Relaxed structures: Cd4La3GdPd8

In Cd4La3GdPd8, every Gd atom was replaced by Y, Ce or Lu. Each began in the structure of Cd4La3GdPd8, and the atoms and the lattice relaxed within its symmetry.

Cd4La3YPd8 (R-3m), relaxed in r2SCAN (VASP):
{"group": "R-3m", "cell": {"a": 9.31, "c": 13.794}, "sites": [["Cd", "3b", 0, 0, 0.5], ["Cd", "9d", 0, 0.5, 0.5], ["La", "9e", 0, 0.5, 0], ["Pd", "6c", 0, 0, 0.2071], ["Pd", "18h", 0.0018, 0.5009, 0.7816], ["Y", "3a", 0, 0, 0]]}

Cd4La3YPd8 (R-3m), relaxed in MS-B86bl (VASP):
{"group": "R-3m", "cell": {"a": 9.309, "c": 13.81}, "sites": [["Cd", "3b", 0, 0, 0.5], ["Cd", "9d", 0, 0.5, 0.5], ["La", "9e", 0, 0.5, 0], ["Pd", "6c", 0, 0, 0.2064], ["Pd", "18h", 0.0015, 0.5008, 0.7848], ["Y", "3a", 0, 0, 0]]}

Cd4La3CePd8 (R-3m), relaxed in r2SCAN (VASP):
{"group": "R-3m", "cell": {"a": 9.327, "c": 13.866}, "sites": [["Cd", "3b", 0, 0, 0.5], ["Cd", "9d", 0, 0.5, 0.5], ["Ce", "3a", 0, 0, 0], ["La", "9e", 0, 0.5, 0], ["Pd", "6c", 0, 0, 0.2063], ["Pd", "18h", 0.0021, 0.5011, 0.7819]]}

Cd4La3CePd8 (R-3m), relaxed in MS-B86bl (VASP):
{"group": "R-3m", "cell": {"a": 9.334, "c": 13.813}, "sites": [["Cd", "3b", 0, 0, 0.5], ["Cd", "9d", 0, 0.5, 0.5], ["Ce", "3a", 0, 0, 0], ["La", "9e", 0, 0.5, 0], ["Pd", "6c", 0, 0, 0.2024], ["Pd", "18h", 0.0019, 0.5009, 0.7838]]}

Cd4La3LuPd8 (R-3m), relaxed in r2SCAN (VASP):
{"group": "R-3m", "cell": {"a": 9.306, "c": 13.648}, "sites": [["Cd", "3b", 0, 0, 0.5], ["Cd", "9d", 0, 0.5, 0.5], ["La", "9e", 0, 0.5, 0], ["Lu", "3a", 0, 0, 0], ["Pd", "6c", 0, 0, 0.2044], ["Pd", "18h", 0.0037, 0.5018, 0.7781]]}

Cd4La3LuPd8 (R-3m), relaxed in MS-B86bl (VASP):
{"group": "R-3m", "cell": {"a": 9.296, "c": 13.646}, "sites": [["Cd", "3b", 0, 0, 0.5], ["Cd", "9d", 0, 0.5, 0.5], ["La", "9e", 0, 0.5, 0], ["Lu", "3a", 0, 0, 0], ["Pd", "6c", 0, 0, 0.2034], ["Pd", "18h", 0.0035, 0.5018, 0.7805]]}
